Relaxed structures: GdYGe2

Films of GdYGe2 with (010) faces were cut to different thicknesses. Each has the bulk's composition, and bare surfaces. Indices refer to the conventional cell of the ordered crystal (Amm2). The in-plane lattice was held at the bulk's, and all atoms relaxed.

The (010) surface of GdYGe2 (Amm2), 4.3 Å film, spin-polarized, relaxed in PBEsol:
8
Lattice="3.9196 0 0 0 10.6634 0 0 0 15.1368" pbc="T T F"
Ge 0 1.125 5.717
Gd 1.96 3.141 6.289
Y 0 6.493 6.501
Ge 1.96 10.569 6.819
Ge 1.96 5.237 8.318
Y 0 1.161 8.636
Gd 1.96 8.472 8.848
Ge 0 6.457 9.42
